Relaxed structures: La2NbIr4Ge3

One point defect at a time was put into La2NbIr4Ge3: Ge vacancy (4-fold site); La vacancy. The perfect cell has 30 atoms. Its lattice was held, and the atoms relaxed.

La2NbIr4Ge3 (P-4m2), relaxed in r2SCAN:
{"group": "P-4m2", "cell": {"a": 4.235, "c": 10.626}, "sites": [["Ge", "1b", 0.5, 0.5, 0], ["Ge", "2g", 0, 0.5, 0.3739], ["Ir", "1c", 0.5, 0.5, 0.5], ["Ir", "1d", 0, 0, 0.5], ["Ir", "2g", 0, 0.5, 0.1379], ["La", "2g", 0, 0.5, 0.7431], ["Nb", "1a", 0, 0, 0]]}

La2NbIr4Ge3 (P-4m2), relaxed in PBEsol:
{"group": "P-4m2", "cell": {"a": 4.197, "c": 10.598}, "sites": [["Ge", "1b", 0.5, 0.5, 0], ["Ge", "2g", 0, 0.5, 0.3728], ["Ir", "1c", 0.5, 0.5, 0.5], ["Ir", "1d", 0, 0, 0.5], ["Ir", "2g", 0, 0.5, 0.1383], ["La", "2g", 0, 0.5, 0.7428], ["Nb", "1a", 0, 0, 0]]}

A neutral Ge vacancy (4-fold site) in La2NbIr4Ge3 (P-4m2), 30-atom cell, relaxed in r2SCAN:
{"group": "C222", "cell": {"a": 5.989, "b": 17.967, "c": 10.626}, "sites": [["Ge", "4g", 0, 0.1644, 0], ["Ge", "4k", 0.25, 0.25, 0.3725], ["Ge", "8l", 0.2454, 0.417, 0.6251], ["Ir", "2c", 0, 0.5, 0.5], ["Ir", "2d", 0, 0, 0.5], ["Ir", "4h", 0, 0.1668, 0.5], ["Ir", "4h", 0, 0.3327, 0.5], ["Ir", "4k", 0.25, 0.25, 0.1351], ["Ir", "8l", 0.2451, 0.4186, 0.8636], ["La", "4k", 0.25, 0.25, 0.7464], ["La", "8l", 0.2413, 0.0846, 0.2563], ["Nb", "2a", 0, 0, 0], ["Nb", "4g", 0, 0.3336, 0]]}

A neutral Ge vacancy (4-fold site) in La2NbIr4Ge3 (P-4m2), 30-atom cell, relaxed in PBEsol:
{"group": "C222", "cell": {"a": 5.935, "b": 17.805, "c": 10.598}, "sites": [["Ge", "4g", 0, 0.1637, 0], ["Ge", "4k", 0.25, 0.25, 0.3719], ["Ge", "8l", 0.2448, 0.4172, 0.6273], ["Ir", "2c", 0, 0.5, 0.5], ["Ir", "2d", 0, 0, 0.5], ["Ir", "4h", 0, 0.1665, 0.5], ["Ir", "4h", 0, 0.3329, 0.5], ["Ir", "4k", 0.25, 0.25, 0.136], ["Ir", "8l", 0.2376, 0.4207, 0.8654], ["La", "4k", 0.25, 0.25, 0.7466], ["La", "8l", 0.2386, 0.0848, 0.2571], ["Nb", "2a", 0, 0, 0], ["Nb", "4g", 0, 0.3329, 0]]}

A neutral La vacancy in La2NbIr4Ge3 (P-4m2), 30-atom cell, relaxed in r2SCAN:
29
Lattice="4.2348 4.2348 0 -8.4696 4.2348 0 0 0 10.6264" pbc="T T T"
Ge -2.139 2.092 0.008
Ge 2.139 2.143 0.008
Ge -2.117 6.352 0.027
Nb 0.019 0.07 0.059
Nb -0.019 4.165 0.059
Ir -2.157 4.188 1.468
Ir 2.117 4.235 1.463
Ir -6.313 4.281 1.468
La -0.004 6.334 2.739
La -4.23 6.37 2.739
Ge -2.088 4.198 3.968
Ge 2.117 4.235 3.974
Ge -6.381 4.271 3.968
Ir -0.005 0.014 5.317
Ir -2.103 2.106 5.302
Ir 2.103 2.129 5.302
Ir -4.235 4.235 5.295
Ir 0.005 4.221 5.317
Ir -2.117 6.352 5.29
Ge 0 2.117 6.636
Ge 0.012 6.341 6.62
Ge -4.247 6.363 6.62
La -6.343 4.241 7.881
La -2.126 4.229 7.881
La 2.117 4.235 7.908
Ir 0 2.117 9.15
Ir -0.017 6.292 9.172
Ir -4.218 6.413 9.172
Nb -4.235 4.235 10.599

A neutral La vacancy in La2NbIr4Ge3 (P-4m2), 30-atom cell, relaxed in PBEsol:
29
Lattice="4.1967 4.1967 0 -8.3933 4.1967 0 0 0 10.5977" pbc="T T T"
Ge -2.119 2.074 0.008
Ge 2.119 2.123 0.008
Ge -2.098 6.295 0.031
Nb 0.023 0.063 0.062
Nb -0.023 4.134 0.062
Ir -6.247 4.235 1.467
Ir -2.147 4.158 1.467
Ir 2.098 4.197 1.462
La -4.194 6.31 2.735
La -0.002 6.28 2.735
Ge -6.331 4.237 3.944
Ge -2.062 4.157 3.944
Ge 2.098 4.197 3.946
Ir -0.009 0.015 5.312
Ir -2.082 2.085 5.296
Ir 2.082 2.112 5.296
Ir -4.197 4.197 5.274
Ir 0.009 4.182 5.312
Ir -2.098 6.295 5.271
Ge 0 2.098 6.641
Ge -4.205 6.301 6.613
Ge 0.008 6.289 6.613
La -6.289 4.203 7.852
La -2.104 4.19 7.852
La 2.098 4.197 7.889
Ir 0 2.098 9.128
Ir -0.019 6.235 9.135
Ir -4.177 6.355 9.135
Nb -4.197 4.197 10.555
